Relaxed structures: Sr2RhPtN

In Sr2RhPtN, one N atom in 6 was replaced by C or As. All runs used one cell of 30 atoms, in which the atoms and the lattice relaxed.

Sr2RhPtN (P4/mmm), relaxed in r2SCAN+SOC:
{"group": "P4/mmm", "cell": {"a": 5.343, "c": 3.731}, "sites": [["N", "1b", 0, 0, 0.5], ["Pt", "1c", 0.5, 0.5, 0], ["Rh", "1a", 0, 0, 0], ["Sr", "2e", 0, 0.5, 0.5]]}

Sr2RhPtN (P4/mmm), relaxed in HISS:
{"group": "P4/mmm", "cell": {"a": 5.371, "c": 3.695}, "sites": [["N", "1b", 0, 0, 0.5], ["Pt", "1c", 0.5, 0.5, 0], ["Rh", "1a", 0, 0, 0], ["Sr", "2e", 0, 0.5, 0.5]]}

C substituting for N in Sr2RhPtN (P4/mmm), 1 in 6, relaxed in r2SCAN:
{"group": "I4/mmm", "cell": {"a": 7.56, "c": 22.504}, "sites": [["C", "2a", 0, 0, 0], ["N", "2b", 0, 0, 0.5], ["N", "4e", 0, 0, 0.1687], ["N", "4e", 0, 0, 0.3339], ["Pt", "4d", 0, 0.5, 0.25], ["Pt", "8g", 0, 0.5, 0.0839], ["Rh", "4e", 0, 0, 0.0818], ["Rh", "4e", 0, 0, 0.2518], ["Rh", "4e", 0, 0, 0.4161], ["Sr", "8h", 0.2471, 0.2471, 0.5], ["Sr", "16m", 0.2488, 0.2488, 0.1666]]}

C substituting for N in Sr2RhPtN (P4/mmm), 1 in 6, relaxed in PBEsol:
{"group": "I4/mmm", "cell": {"a": 7.461, "c": 22.37}, "sites": [["C", "2a", 0, 0, 0], ["N", "2b", 0, 0, 0.5], ["N", "4e", 0, 0, 0.1685], ["N", "4e", 0, 0, 0.3339], ["Pt", "4d", 0, 0.5, 0.25], ["Pt", "8g", 0, 0.5, 0.0838], ["Rh", "4e", 0, 0, 0.0822], ["Rh", "4e", 0, 0, 0.2516], ["Rh", "4e", 0, 0, 0.4163], ["Sr", "8h", 0.2473, 0.2473, 0.5], ["Sr", "16m", 0.249, 0.249, 0.1666]]}

C substituting for N in Sr2RhPtN (P4/mmm), 1 in 6, relaxed in r2SCAN+SOC:
{"group": "I4/mmm", "cell": {"a": 7.561, "c": 22.496}, "sites": [["C", "2a", 0, 0, 0], ["N", "2b", 0, 0, 0.5], ["N", "4e", 0, 0, 0.1686], ["N", "4e", 0, 0, 0.3339], ["Pt", "4d", 0, 0.5, 0.25], ["Pt", "8g", 0, 0.5, 0.0839], ["Rh", "4e", 0, 0, 0.0818], ["Rh", "4e", 0, 0, 0.2517], ["Rh", "4e", 0, 0, 0.4162], ["Sr", "8h", 0.2471, 0.2471, 0.5], ["Sr", "16m", 0.2488, 0.2488, 0.1666]]}

C substituting for N in Sr2RhPtN (P4/mmm), 1 in 6, relaxed in HSE06:
{"group": "I4/mmm", "cell": {"a": 7.598, "c": 22.375}, "sites": [["C", "2a", 0, 0, 0], ["N", "2b", 0, 0, 0.5], ["N", "4e", 0, 0, 0.1692], ["N", "4e", 0, 0, 0.3339], ["Pt", "4d", 0, 0.5, 0.25], ["Pt", "8g", 0, 0.5, 0.0841], ["Rh", "4e", 0, 0, 0.0816], ["Rh", "4e", 0, 0, 0.2524], ["Rh", "4e", 0, 0, 0.4159], ["Sr", "8h", 0.2473, 0.2473, 0.5], ["Sr", "16m", 0.2484, 0.2484, 0.1665]]}

C substituting for N in Sr2RhPtN (P4/mmm), 1 in 6, relaxed in HISS:
{"group": "I4/mmm", "cell": {"a": 7.597, "c": 22.312}, "sites": [["C", "2a", 0, 0, 0], ["N", "2b", 0, 0, 0.5], ["N", "4e", 0, 0, 0.1696], ["N", "4e", 0, 0, 0.3339], ["Pt", "4d", 0, 0.5, 0.25], ["Pt", "8g", 0, 0.5, 0.0843], ["Rh", "4e", 0, 0, 0.0814], ["Rh", "4e", 0, 0, 0.2527], ["Rh", "4e", 0, 0, 0.4157], ["Sr", "8h", 0.2472, 0.2472, 0.5], ["Sr", "16m", 0.2482, 0.2482, 0.1665]]}

As substituting for N in Sr2RhPtN (P4/mmm), 1 in 6, relaxed in r2SCAN:
{"group": "I4/mmm", "cell": {"a": 7.675, "c": 23.059}, "sites": [["As", "2a", 0, 0, 0], ["N", "2b", 0, 0, 0.5], ["N", "4e", 0, 0, 0.1776], ["N", "4e", 0, 0, 0.3377], ["Pt", "4d", 0, 0.5, 0.25], ["Pt", "8g", 0, 0.5, 0.0849], ["Rh", "4e", 0, 0, 0.0975], ["Rh", "4e", 0, 0, 0.2569], ["Rh", "4e", 0, 0, 0.418], ["Sr", "8h", 0.2358, 0.2358, 0.5], ["Sr", "16m", 0.2499, 0.2499, 0.3328]]}

As substituting for N in Sr2RhPtN (P4/mmm), 1 in 6, relaxed in PBEsol:
{"group": "I4/mmm", "cell": {"a": 7.572, "c": 22.931}, "sites": [["As", "2a", 0, 0, 0], ["N", "2b", 0, 0, 0.5], ["N", "4e", 0, 0, 0.1775], ["N", "4e", 0, 0, 0.3376], ["Pt", "4d", 0, 0.5, 0.25], ["Pt", "8g", 0, 0.5, 0.0844], ["Rh", "4e", 0, 0, 0.0974], ["Rh", "4e", 0, 0, 0.2568], ["Rh", "4e", 0, 0, 0.4179], ["Sr", "8h", 0.2356, 0.2356, 0.5], ["Sr", "16m", 0.2498, 0.2498, 0.3327]]}

As substituting for N in Sr2RhPtN (P4/mmm), 1 in 6, relaxed in r2SCAN+SOC:
{"group": "I4/mmm", "cell": {"a": 7.673, "c": 23.06}, "sites": [["As", "2a", 0, 0, 0], ["N", "2b", 0, 0, 0.5], ["N", "4e", 0, 0, 0.1776], ["N", "4e", 0, 0, 0.3376], ["Pt", "4d", 0, 0.5, 0.25], ["Pt", "8g", 0, 0.5, 0.085], ["Rh", "4e", 0, 0, 0.0974], ["Rh", "4e", 0, 0, 0.2568], ["Rh", "4e", 0, 0, 0.4179], ["Sr", "8h", 0.2357, 0.2357, 0.5], ["Sr", "16m", 0.2499, 0.2499, 0.3327]]}

As substituting for N in Sr2RhPtN (P4/mmm), 1 in 6, relaxed in HSE06:
{"group": "I4/mmm", "cell": {"a": 7.716, "c": 22.927}, "sites": [["As", "2a", 0, 0, 0], ["N", "2b", 0, 0, 0.5], ["N", "4e", 0, 0, 0.1781], ["N", "4e", 0, 0, 0.3379], ["Pt", "4d", 0, 0.5, 0.25], ["Pt", "8g", 0, 0.5, 0.0848], ["Rh", "4e", 0, 0, 0.0981], ["Rh", "4e", 0, 0, 0.2571], ["Rh", "4e", 0, 0, 0.4183], ["Sr", "8h", 0.236, 0.236, 0.5], ["Sr", "16m", 0.25, 0.25, 0.3329]]}

As substituting for N in Sr2RhPtN (P4/mmm), 1 in 6, relaxed in HISS:
{"group": "I4/mmm", "cell": {"a": 7.717, "c": 22.853}, "sites": [["As", "2a", 0, 0, 0], ["N", "2b", 0, 0, 0.5], ["N", "4e", 0, 0, 0.1782], ["N", "4e", 0, 0, 0.3379], ["Pt", "4d", 0, 0.5, 0.25], ["Pt", "8g", 0, 0.5, 0.085], ["Rh", "4e", 0, 0, 0.0982], ["Rh", "4e", 0, 0, 0.2571], ["Rh", "4e", 0, 0, 0.4184], ["Sr", "8h", 0.2361, 0.2361, 0.5], ["Sr", "16m", 0.25, 0.25, 0.167]]}
